Relaxed structures: Sc2InAl2N5

In Sc2InAl2N5, one N atom in 15 (next to 1 Al, 2 In and 3 Sc) was replaced by Si or S. All runs used one cell of 30 atoms, in which the atoms and the lattice relaxed.

Si substituting for N (next to 1 Al, 2 In and 3 Sc) in Sc2InAl2N5 (C2/m), 1 in 15, spin-polarized, relaxed in PBEsol (Quantum ESPRESSO):
30
Lattice="5.1146 -4.7117 -0.0388 5.1146 4.7117 -0.0388 -3.7693 0 6.8685" pbc="T T T"
N 0.034 0 0.029
Al 3.599 0 0.427
Al 3.751 -3.109 0.635
Al 3.751 3.109 0.635
N 2.364 -1.557 1.123
N 7.5 0 1.145
N 2.364 1.557 1.123
Sc 6.168 -1.685 1.766
Sc 6.168 1.685 1.766
Sc 0.965 0 1.971
N 4.67 -3.175 2.528
N 4.67 3.175 2.528
Si 4.557 0 2.575
In 8.327 0 3.3
In 3.16 -1.652 3.59
In 3.16 1.652 3.59
N 1.83 -3.167 4.279
N 1.83 3.167 4.279
N 1.717 0 4.358
Sc 0.409 -1.583 4.853
Sc 0.409 1.583 4.853
Sc 5.555 0 4.957
N -1.06 0 5.589
N 4.089 -1.578 5.684
N 4.089 1.578 5.684
Al 2.737 -3.156 6.148
Al 2.737 3.156 6.148
Al 2.755 0 6.181
N 1.355 -1.642 6.777
N 1.355 1.642 6.777

S substituting for N (next to 1 Al, 2 In and 3 Sc) in Sc2InAl2N5 (C2/m), 1 in 15, relaxed in PBEsol (Quantum ESPRESSO):
30
Lattice="5.1354 -4.6928 -0.0376 5.1354 4.6928 -0.0376 -3.7837 0 6.7347" pbc="T T T"
N 0.029 0 0.042
Al 3.591 0 0.46
Al 3.755 -3.092 0.634
Al 3.755 3.092 0.634
N 2.418 -1.529 1.13
N 7.56 0 1.113
N 2.418 1.529 1.13
Sc 6.2 -1.688 1.785
Sc 6.2 1.688 1.785
Sc 0.926 0 1.978
N 4.663 -3.109 2.516
S 4.663 0 2.521
N 4.663 3.109 2.516
In 8.365 0 3.253
In 3.149 -1.661 3.45
In 3.149 1.661 3.45
N 1.804 -3.164 4.179
N 1.811 0 4.163
N 1.804 3.164 4.179
Sc 0.4 -1.581 4.746
Sc 0.4 1.581 4.746
Sc 5.575 0 4.883
N 4.093 -1.57 5.514
N -1.071 0 5.481
N 4.093 1.57 5.514
Al 2.757 -3.141 6.028
Al 2.757 3.141 6.028
Al 2.759 0 6.057
N 1.364 -1.585 6.673
N 1.364 1.585 6.673
